Relaxed structures: Hf2SnS6

In Hf2SnS6, a fraction x of the Sn atoms was replaced by Ti. Every composition used one cell of 18 atoms with 2 of these sites, and the atoms and the lattice relaxed.

Hf2SnS6 (P-1), relaxed in r2SCAN+D3(BJ) (VASP):
{"group": "P-1", "cell": {"a": 3.626, "b": 5.91, "c": 9.667, "alpha": 90.7, "beta": 100.8, "gamma": 90.0}, "sites": [["Hf", "2i", 0.168, 0.9814, 0.3366], ["S", "2i", 0.0583, 0.2391, 0.1162], ["S", "2i", 0.2804, 0.7619, 0.5604], ["S", "2i", 0.3882, 0.2551, 0.7763], ["Sn", "1d", 0.5, 0, 0]]}

Hf2SnS6 (P-1), relaxed in rev-vdW-DF2 (Quantum ESPRESSO):
{"group": "P-1", "cell": {"a": 3.636, "b": 5.889, "c": 9.706, "alpha": 90.85, "beta": 100.78, "gamma": 90.0}, "sites": [["Hf", "2i", 0.1684, 0.9759, 0.3375], ["S", "2i", 0.0596, 0.2417, 0.1185], ["S", "2i", 0.2812, 0.7595, 0.5621], ["S", "2i", 0.3879, 0.2623, 0.7758], ["Sn", "1d", 0.5, 0, 0]]}

Hf2SnS6 (P-1), relaxed in vdW-DF-cx (SIESTA):
{"group": "P-1", "cell": {"a": 3.624, "b": 5.773, "c": 9.647, "alpha": 90.88, "beta": 100.8, "gamma": 90.04}, "sites": [["Hf", "2i", 0.1685, 0.9752, 0.3377], ["S", "2i", 0.0609, 0.2499, 0.1208], ["S", "2i", 0.2811, 0.7546, 0.5624], ["S", "2i", 0.3871, 0.2699, 0.7737], ["Sn", "1d", 0.5, 0, 0]]}

Hf4TiSnS12 (P-1), relaxed in rev-vdW-DF2 (Quantum ESPRESSO):
{"group": "P-1", "cell": {"a": 6.867, "b": 6.868, "c": 9.518, "alpha": 95.74, "beta": 95.76, "gamma": 116.5}, "sites": [["Hf", "2i", 0.1673, 0.1713, 0.6673], ["Hf", "2i", 0.3359, 0.3358, 0.3317], ["S", "2i", 0.0141, 0.7651, 0.5585], ["S", "2i", 0.1653, 0.4121, 0.1078], ["S", "2i", 0.1846, 0.9291, 0.2251], ["S", "2i", 0.3235, 0.5697, 0.7852], ["S", "2i", 0.3577, 0.1123, 0.8911], ["S", "2i", 0.4867, 0.7362, 0.4448], ["Sn", "1a", 0, 0, 0], ["Ti", "1e", 0.5, 0.5, 0]]}

Hf4TiSnS12 (P-1), relaxed in vdW-DF-cx (SIESTA):
{"group": "P-1", "cell": {"a": 6.751, "b": 6.751, "c": 9.453, "alpha": 95.84, "beta": 95.8, "gamma": 115.74}, "sites": [["Hf", "2i", 0.1667, 0.172, 0.6674], ["Hf", "2i", 0.3366, 0.3353, 0.3318], ["S", "2i", 0.0168, 0.7624, 0.5593], ["S", "2i", 0.1635, 0.4179, 0.1092], ["S", "2i", 0.1897, 0.9252, 0.2279], ["S", "2i", 0.3198, 0.5734, 0.785], ["S", "2i", 0.3632, 0.1099, 0.8896], ["S", "2i", 0.4838, 0.7388, 0.4446], ["Sn", "1a", 0, 0, 0], ["Ti", "1e", 0.5, 0.5, 0]]}

Hf2TiS6 (P-1), relaxed in r2SCAN+D3(BJ) (VASP):
{"group": "P-1", "cell": {"a": 3.557, "b": 5.803, "c": 9.392, "alpha": 89.93, "beta": 79.1, "gamma": 89.99}, "sites": [["Hf", "2i", 0.1647, 0.9989, 0.6706], ["S", "2i", 0.0513, 0.7596, 0.8973], ["S", "2i", 0.278, 0.2496, 0.444], ["S", "2i", 0.393, 0.7543, 0.214], ["Ti", "1d", 0.5, 0, 0]]}

Hf2TiS6 (P-1), relaxed in rev-vdW-DF2 (Quantum ESPRESSO):
{"group": "P-1", "cell": {"a": 3.556, "b": 5.791, "c": 9.389, "alpha": 89.91, "beta": 79.11, "gamma": 89.99}, "sites": [["Hf", "2i", 0.1646, 0.9987, 0.671], ["S", "2i", 0.0509, 0.7561, 0.8981], ["S", "2i", 0.2779, 0.2538, 0.4441], ["S", "2i", 0.3933, 0.7503, 0.2135], ["Ti", "1d", 0.5, 0, 0]]}

Hf2TiS6 (P-1), relaxed in vdW-DF-cx (SIESTA):
{"group": "P-1", "cell": {"a": 3.529, "b": 5.683, "c": 9.313, "alpha": 89.94, "beta": 79.1, "gamma": 89.98}, "sites": [["Hf", "2i", 0.1645, 0.9992, 0.6711], ["S", "2i", 0.0512, 0.7498, 0.8976], ["S", "2i", 0.278, 0.2591, 0.444], ["S", "2i", 0.3931, 0.7438, 0.2138], ["Ti", "1d", 0.5, 0, 0]]}
